Relaxed structures: Pt3Cu2

In Pt3Cu2, a fraction x of the Pt atoms was replaced by Pd. Every composition used one cell of 10 atoms with 6 of these sites, and the atoms and the lattice relaxed.

Pt3Cu2 (C2/m), relaxed in PBEsol:
{"group": "C2/m", "cell": {"a": 4.685, "b": 2.701, "c": 10.993, "beta": 98.3}, "sites": [["Cu", "4i", 0.1966, 0, 0.5888], ["Pt", "2a", 0, 0, 0], ["Pt", "4i", 0.0948, 0.5, 0.7825]]}

Pt3Cu2 (C2/m), relaxed in HISS:
{"group": "C2/m", "cell": {"a": 4.668, "b": 2.706, "c": 11.15, "beta": 98.23}, "sites": [["Cu", "4i", 0.1978, 0, 0.591], ["Pt", "2a", 0, 0, 0], ["Pt", "4i", 0.0974, 0.5, 0.7842]]}

Pt3Cu2 (C2/m), relaxed in HSE06:
{"group": "C2/m", "cell": {"a": 4.689, "b": 2.715, "c": 11.141, "beta": 98.22}, "sites": [["Cu", "4i", 0.1976, 0, 0.5907], ["Pt", "2a", 0, 0, 0], ["Pt", "4i", 0.0972, 0.5, 0.784]]}

PdPt5Cu4 (P2/m), relaxed in HISS:
{"group": "P2/m", "cell": {"a": 4.666, "b": 2.71, "c": 11.099, "beta": 97.88}, "sites": [["Cu", "2m", 0.1977, 0, 0.5911], ["Cu", "2n", 0.3034, 0.5, 0.4081], ["Pd", "1a", 0, 0, 0], ["Pt", "1e", 0.5, 0.5, 0], ["Pt", "2m", 0.4051, 0, 0.2142], ["Pt", "2n", 0.0946, 0.5, 0.7849]]}

PdPt5Cu4 (P2/m), relaxed in HSE06:
{"group": "P2/m", "cell": {"a": 4.683, "b": 2.718, "c": 11.098, "beta": 97.9}, "sites": [["Cu", "2m", 0.1975, 0, 0.5907], ["Cu", "2n", 0.3034, 0.5, 0.4085], ["Pd", "1a", 0, 0, 0], ["Pt", "1e", 0.5, 0.5, 0], ["Pt", "2m", 0.405, 0, 0.2145], ["Pt", "2n", 0.0947, 0.5, 0.7848]]}

Pd2PtCu2 (Pm), relaxed in HISS:
{"group": "Pm", "cell": {"a": 4.7, "b": 2.715, "c": 10.981, "beta": 98.39}, "sites": [["Cu", "1a", 0.1979, 0, 0.5931], ["Cu", "1a", 0.8031, 0, 0.408], ["Cu", "1b", 0.2995, 0.5, 0.4089], ["Cu", "1b", 0.6977, 0.5, 0.5922], ["Pd", "1a", 0.0022, 0, 0.9995], ["Pd", "1a", 0.3998, 0, 0.2156], ["Pd", "1a", 0.5982, 0, 0.7845], ["Pd", "1b", 0.0989, 0.5, 0.7858], ["Pt", "1b", 0.5027, 0.5, 0.999], ["Pt", "1b", 0.9001, 0.5, 0.2135]]}

Pd2PtCu2 (Pm), relaxed in HSE06:
{"group": "Pm", "cell": {"a": 4.704, "b": 2.719, "c": 10.991, "beta": 98.3}, "sites": [["Cu", "1a", 0.1977, 0, 0.5926], ["Cu", "1a", 0.8031, 0, 0.4084], ["Cu", "1b", 0.3006, 0.5, 0.409], ["Cu", "1b", 0.6974, 0.5, 0.5919], ["Pd", "1a", 0.0015, 0, 0.9995], ["Pd", "1a", 0.4015, 0, 0.2154], ["Pd", "1a", 0.5971, 0, 0.7846], ["Pd", "1b", 0.0975, 0.5, 0.7855], ["Pt", "1b", 0.5018, 0.5, 0.9989], ["Pt", "1b", 0.9018, 0.5, 0.2141]]}

Pd5PtCu4 (P2/m), relaxed in HISS (doubtful: this method may have relaxed the cell to another structure than the given one):
{"group": "P2/m", "cell": {"a": 4.739, "b": 2.694, "c": 10.994, "beta": 98.81}, "sites": [["Cu", "2m", 0.1967, 0, 0.5921], ["Cu", "2n", 0.302, 0.5, 0.4084], ["Pd", "1e", 0.5, 0.5, 0], ["Pd", "2m", 0.4047, 0, 0.2159], ["Pd", "2n", 0.0949, 0.5, 0.7845], ["Pt", "1a", 0, 0, 0]]}

Pd5PtCu4 (P2/m), relaxed in HSE06 (doubtful: this method may have relaxed the cell to another structure than the given one):
{"group": "P2/m", "cell": {"a": 4.729, "b": 2.703, "c": 10.995, "beta": 98.55}, "sites": [["Cu", "2m", 0.1969, 0, 0.592], ["Cu", "2n", 0.3022, 0.5, 0.4085], ["Pd", "1e", 0.5, 0.5, 0], ["Pd", "2m", 0.4047, 0, 0.2155], ["Pd", "2n", 0.0951, 0.5, 0.7849], ["Pt", "1a", 0, 0, 0]]}

Pd3Cu2 (C2/m), relaxed in PBEsol:
{"group": "C2/m", "cell": {"a": 4.648, "b": 2.689, "c": 10.835, "beta": 98.14}, "sites": [["Cu", "4i", 0.1967, 0, 0.5903], ["Pd", "2a", 0, 0, 0], ["Pd", "4i", 0.0944, 0.5, 0.7849]]}
